Relaxed structures: Cs2AgNbSe4

In Cs2AgNbSe4, one Se atom in 16 was replaced by Sb or I. All runs used one cell of 32 atoms, in which the atoms and the lattice relaxed.

Cs2AgNbSe4 (C2/c), relaxed in HSE06:
{"group": "C2/c", "cell": {"a": 6.169, "b": 25.801, "c": 8.056, "beta": 112.51}, "sites": [["Ag", "4e", 0, 0.125, 0.25], ["Cs", "4e", 0, 0.1956, 0.75], ["Cs", "4e", 0, 0.4456, 0.25], ["Nb", "4e", 0, 0.375, 0.75], ["Se", "8f", 0.1212, 0.3204, 0.5582], ["Se", "8f", 0.1871, 0.0704, 0.0583]]}

Cs2AgNbSe4 (started in C2/c), relaxed in PBEsol:
{"group": "Fddd", "origin": 2, "cell": {"a": 6.017, "b": 14.453, "c": 25.021}, "sites": [["Ag", "8b", 0.125, 0.125, 0.625], ["Cs", "16g", 0.125, 0.125, 0.3055], ["Nb", "8a", 0.125, 0.125, 0.125], ["Se", "32h", 0.0987, 0.2763, 0.4314]]}

Cs2AgNbSe4 (started in C2/c), relaxed in r2SCAN:
32
Lattice="3.0685 -7.3664 0 9.2065 7.3668 -0.0001 -3.0688 -0.0001 12.8009" pbc="T T T"
Nb 0 0 0
Ag 3.069 0 0
Nb 6.138 0 0
Ag 9.206 0 0
Se 1.35 -1.431 1.415
Se 7.488 -1.43 1.415
Se 4.787 1.431 1.415
Se 10.925 1.431 1.415
Cs 4.603 -3.683 1.793
Cs 7.672 3.684 1.793
Cs 0 0 4.608
Cs 6.137 0 4.608
Se 3.253 -2.253 4.986
Se 2.885 2.252 4.986
Se 9.022 2.253 4.986
Se 6.321 5.114 4.986
Ag 1.534 -3.683 6.4
Nb 4.603 -3.683 6.401
Ag 4.603 3.683 6.4
Nb 7.672 3.683 6.401
Se 3.252 -5.114 7.816
Se -0.184 -2.253 7.815
Se 5.953 -2.253 7.815
Se 6.321 2.253 7.815
Cs 3.069 0 8.193
Cs 9.206 0 8.193
Cs 4.603 -3.683 11.008
Cs 7.672 3.684 11.008
Se 1.35 -5.936 11.386
Se 1.718 -1.431 11.386
Se 4.419 1.431 11.386
Se 4.787 5.936 11.386

Sb substituting for Se in Cs2AgNbSe4 (C2/c), 1 in 16, spin-polarized, relaxed in HSE06:
32
Lattice="3.0824 -7.4629 -0.0234 9.2691 7.4723 -0.1087 -3.226 -0.0192 13.0504" pbc="T T T"
Ag 3.141 0.035 -0.014
Se 11.023 1.408 1.235
Se 4.892 1.561 1.299
Se 1.397 -1.399 1.38
Sb 7.632 -1.487 1.54
Cs 4.523 -3.736 1.83
Cs 7.885 3.684 1.767
Cs -0.12 -0.025 4.638
Cs 5.878 0.114 4.697
Se 8.943 2.248 5.041
Se 6.295 5.134 5.029
Se 3.142 -2.345 5.055
Se 2.766 2.289 5.062
Ag 4.526 3.742 6.441
Nb 7.621 3.708 6.44
Ag 1.431 -3.768 6.512
Nb 4.518 -3.746 6.452
Se 5.864 -2.29 7.823
Se 3.213 -5.175 7.89
Se -0.293 -2.339 7.946
Se 6.266 2.304 7.858
Cs 9.179 -0.005 8.237
Cs 2.967 -0.039 8.352
Cs 4.596 -3.736 11.047
Cs 7.581 3.694 11.066
Se 4.375 1.453 11.5
Se 4.762 6.045 11.486
Se 1.239 -6.028 11.592
Se 1.691 -1.456 11.661
Ag 6.041 -0.12 12.929
Nb 2.986 0.105 12.941
Nb -3.176 -0.007 13.009

Sb substituting for Se in Cs2AgNbSe4 (C2/c), 1 in 16, spin-polarized, relaxed in PBEsol:
32
Lattice="3.0074 -7.2203 -0.0291 9.0505 7.2321 -0.1017 -3.1522 -0.0093 12.6572" pbc="T T T"
Ag 3.07 0.043 -0.005
Se 10.726 1.399 1.249
Se 4.736 1.563 1.315
Se 1.412 -1.394 1.391
Sb 7.491 -1.506 1.527
Cs 4.426 -3.619 1.743
Cs 7.708 3.562 1.686
Cs -0.112 -0.025 4.532
Cs 5.768 0.094 4.566
Se 8.759 2.142 4.837
Se 6.087 5.032 4.825
Se 3.024 -2.213 4.853
Se 2.735 2.18 4.863
Ag 4.412 3.63 6.246
Nb 7.43 3.605 6.237
Ag 1.388 -3.636 6.303
Nb 4.402 -3.618 6.253
Se 5.757 -2.171 7.635
Se 3.082 -5.052 7.683
Se -0.254 -2.202 7.735
Se 6.075 2.204 7.667
Cs 8.949 0.005 7.961
Cs 2.898 -0.024 8.075
Cs 4.455 -3.62 10.732
Cs 7.423 3.602 10.756
Se 4.312 1.455 11.116
Se 4.608 5.807 11.112
Se 1.247 -5.782 11.189
Se 1.598 -1.438 11.271
Ag 5.906 -0.101 12.546
Nb -3.097 -0.002 12.621
Nb 2.918 0.108 12.564

Sb substituting for Se in Cs2AgNbSe4 (C2/c), 1 in 16, spin-polarized, relaxed in r2SCAN:
32
Lattice="3.0707 -7.3831 -0.0137 9.2222 7.3876 -0.1104 -3.2034 -0.0313 12.9486" pbc="T T T"
Ag 3.127 0.042 -0.012
Se 10.953 1.412 1.245
Se 4.85 1.569 1.309
Se 1.41 -1.391 1.392
Sb 7.612 -1.492 1.549
Cs 7.86 3.635 1.745
Cs 4.513 -3.703 1.801
Cs -0.116 -0.035 4.619
Cs 5.865 0.096 4.672
Se 3.113 -2.311 5.002
Se 2.772 2.237 4.999
Se 8.918 2.184 4.99
Se 6.25 5.082 4.976
Nb 4.5 -3.716 6.406
Ag 4.506 3.687 6.392
Nb 7.587 3.654 6.395
Ag 1.428 -3.738 6.463
Se 3.182 -5.152 7.846
Se 5.858 -2.259 7.785
Se 6.22 2.254 7.825
Se -0.266 -2.301 7.903
Cs 9.131 -0.026 8.168
Cs 2.959 -0.044 8.27
Cs 4.566 -3.711 10.98
Cs 7.57 3.657 11
Se 4.38 1.445 11.397
Se 4.72 5.944 11.39
Se 1.262 -5.959 11.487
Se 1.664 -1.464 11.55
Ag 6.009 -0.133 12.845
Nb 2.979 0.092 12.844
Nb -3.153 -0.016 12.908

I substituting for Se in Cs2AgNbSe4 (C2/c), 1 in 16, spin-polarized, relaxed in HSE06:
32
Lattice="3.1403 -7.4802 0.0052 9.3497 7.4516 -0.0714 -3.1932 -0.0305 12.9749" pbc="T T T"
Nb 6.14 0.034 -0.026
Ag 3.086 -0.039 0.057
Se 11.184 1.465 1.24
Se 4.843 1.549 1.332
Se 1.328 -1.405 1.479
I 7.829 -1.421 1.612
Cs 8.009 3.531 1.767
Cs 4.773 -3.864 1.852
Cs -0.166 0.023 4.641
Cs 5.932 0.129 4.727
Se 3.268 -2.432 5.003
Se 6.408 5.019 4.97
Se 2.836 2.218 5.124
Se 9.084 2.157 5.105
Nb 7.749 3.667 6.439
Ag 1.509 -3.787 6.486
Nb 4.631 -3.773 6.468
Ag 4.614 3.713 6.461
Se -0.245 -2.291 7.836
Se 5.98 -2.27 7.79
Se 3.296 -5.134 7.941
Se 6.39 2.331 7.912
Cs 9.232 -0.119 8.262
Cs 2.945 -0.107 8.372
Cs 7.88 3.764 11.048
Cs 4.768 -3.697 11.057
Se 1.341 -6.179 11.518
Se 4.341 1.411 11.467
Se 4.855 5.938 11.498
Se 1.681 -1.595 11.678
Ag 6.387 0.272 12.463
Nb -3.16 -0.053 12.962

I substituting for Se in Cs2AgNbSe4 (C2/c), 1 in 16, spin-polarized, relaxed in PBEsol:
32
Lattice="3.02 -7.3061 -0.0121 8.99 7.2772 -0.0535 -3.0718 -0.0002 12.6195" pbc="T T T"
Ag 3.043 0.017 0.038
Se 10.64 1.366 1.309
Se 1.375 -1.42 1.429
Se 4.767 1.486 1.352
Cs 4.407 -3.704 1.742
I 7.407 -1.552 1.676
Cs 7.667 3.545 1.732
Cs -0.067 -0.015 4.548
Cs 5.776 0.105 4.629
Se 3.083 -2.26 4.864
Se 8.775 2.125 4.9
Se 2.772 2.215 4.862
Se 6.124 5.021 4.858
Ag 1.453 -3.685 6.314
Nb 4.452 -3.67 6.271
Ag 4.438 3.64 6.287
Nb 7.45 3.601 6.288
Se 3.133 -5.111 7.696
Se -0.186 -2.23 7.726
Se 5.793 -2.224 7.667
Se 6.09 2.212 7.724
Cs 8.944 -0.056 8.014
Cs 2.93 -0.03 8.032
Cs 4.44 -3.673 10.779
Cs 7.476 3.644 10.789
Se 4.248 1.563 11.033
Se 4.598 5.805 11.144
Se 1.314 -5.897 11.191
Se 1.652 -1.429 11.194
Ag 5.989 0.105 12.288
Nb 3.006 0.064 12.498
Nb -3.05 -0.024 12.608

I substituting for Se in Cs2AgNbSe4 (C2/c), 1 in 16, spin-polarized, relaxed in r2SCAN:
32
Lattice="3.1001 -7.4268 -0.0044 9.2187 7.3935 -0.0574 -3.1454 -0.0107 12.8897" pbc="T T T"
Ag 3.076 0.013 0.07
Se 10.969 1.399 1.304
Se 4.842 1.528 1.354
Se 1.359 -1.428 1.453
I 7.676 -1.495 1.628
Cs 4.602 -3.781 1.803
Cs 7.866 3.556 1.775
Cs -0.088 -0.014 4.636
Cs 5.913 0.105 4.695
Se 3.2 -2.346 4.99
Se 2.822 2.24 5.022
Se 8.984 2.154 5.041
Se 6.307 5.043 4.974
Ag 1.496 -3.757 6.449
Nb 4.572 -3.743 6.418
Nb 7.647 3.641 6.418
Ag 4.556 3.685 6.429
Se -0.211 -2.288 7.847
Se 5.923 -2.281 7.799
Se 3.239 -5.168 7.855
Se 6.281 2.264 7.868
Cs 2.99 -0.055 8.247
Cs 9.165 -0.083 8.199
Cs 4.576 -3.724 11.007
Cs 7.701 3.713 11.012
Se 4.327 1.541 11.341
Se 4.752 5.903 11.413
Se 1.325 -6.052 11.456
Se 1.669 -1.5 11.51
Ag 6.218 0.21 12.446
Nb 3.005 0.045 12.793
Nb -3.127 -0.038 12.886
